Relaxed structures: In4GaAs2Sb3

Films of In4GaAs2Sb3 were cut with (010) or (100) faces. Each has the bulk's composition, and bare surfaces. Indices refer to the conventional cell of the ordered crystal (Imm2). On the tetragonal axes of the simpler crystal in which Ga and In aren't told apart, (010) is of the type {100} and (100) is of the type {100}. The in-plane lattice was held at the bulk's, and all atoms relaxed.

The (010) surface of In4GaAs2Sb3 (Imm2), 8.9 Å film, relaxed in r2SCAN:
40
Lattice="4.4523 0 0 0 31.4036 0 0 0 19.6773" pbc="T T F"
As 0 10.739 6.042
As 0 17.423 6.028
Sb 0 4.438 6.158
Sb 0 24.155 6.43
Sb 0 29.77 6.44
In 2.226 16.139 6.671
Ga 2.226 9.713 6.779
In 2.226 22.627 7.125
In 2.226 3.156 7.255
In 2.226 28.404 7.43
In 0 12.211 8.252
Sb 2.226 13.928 8.396
In 0 18.633 8.388
In 0 6.088 8.47
Sb 2.226 7.821 8.626
Sb 2.226 20.334 8.718
Ga 0 25.154 8.903
In 0 31.228 8.881
As 2.226 1.325 9.12
As 2.226 26.451 9.169
As 0 10.749 10.509
As 0 17.027 10.557
Ga 2.226 9.452 10.774
In 2.226 15.526 10.796
Sb 0 4.632 10.959
Sb 0 23.523 11.051
In 2.226 21.79 11.208
In 2.226 2.931 11.289
Sb 0 29.63 11.281
In 2.226 27.913 11.425
In 0 12.702 12.248
In 0 18.858 12.423
In 0 6.925 12.552
Ga 0 25.415 12.898
In 0 0.437 13.006
Sb 2.226 8.453 13.247
Sb 2.226 14.068 13.237
Sb 2.226 20.14 13.519
As 2.226 1.721 13.65
As 2.226 26.441 13.635

The (010) surface of In4GaAs2Sb3 (Imm2), 8.9 Å film, relaxed in PBEsol:
40
Lattice="4.4374 0 0 0 31.1696 0 0 0 19.6773" pbc="T T F"
As 0 10.671 6.041
As 0 17.295 6.028
Sb 0 4.407 6.164
Sb 0 23.975 6.432
Sb 0 29.548 6.443
In 2.219 16.022 6.703
Ga 2.219 9.655 6.797
In 2.219 22.465 7.16
In 2.219 3.149 7.286
In 2.219 28.203 7.459
In 0 12.112 8.258
Sb 2.219 13.818 8.418
In 0 18.488 8.387
In 0 6.04 8.469
Sb 2.219 7.76 8.636
Sb 2.219 20.175 8.738
Ga 0 24.96 8.899
In 0 30.99 8.876
As 2.219 1.308 9.133
As 2.219 26.241 9.177
As 0 10.657 10.5
As 0 16.893 10.545
Ga 2.219 9.375 10.778
In 2.219 15.405 10.801
Sb 0 4.59 10.939
Sb 0 23.345 11.041
In 2.219 21.625 11.208
In 2.219 2.903 11.29
Sb 0 29.403 11.259
In 2.219 27.697 11.419
In 0 12.618 12.218
In 0 18.734 12.391
In 0 6.88 12.517
Ga 0 25.24 12.88
In 0 0.437 12.974
Sb 2.219 8.39 13.246
Sb 2.219 13.963 13.234
Sb 2.219 19.992 13.513
As 2.219 1.71 13.649
As 2.219 26.255 13.636
